Relaxed structures: SnGeS2

In SnGeS2, every Ge atom was replaced by Zn, Cd, Hg or Pb. Each began in the structure of SnGeS2, and the atoms and the lattice relaxed within its symmetry.

SnZnS2 (P4/mmm), unstable to distortion according to a learned potential, relaxed in PBEsol (VASP):
{"group": "P4/mmm", "cell": {"a": 3.833, "c": 5.391}, "sites": [["S", "1b", 0, 0, 0.5], ["S", "1c", 0.5, 0.5, 0], ["Sn", "1d", 0.5, 0.5, 0.5], ["Zn", "1a", 0, 0, 0]]}

SnCdS2 (P4/mmm), held on the lattice of SnGeS2, relaxed in PBEsol (VASP):
{"group": "P4/mmm", "cell": {"a": 3.933, "c": 5.557}, "sites": [["Cd", "1a", 0, 0, 0], ["S", "1b", 0, 0, 0.5], ["S", "1c", 0.5, 0.5, 0], ["Sn", "1d", 0.5, 0.5, 0.5]]}
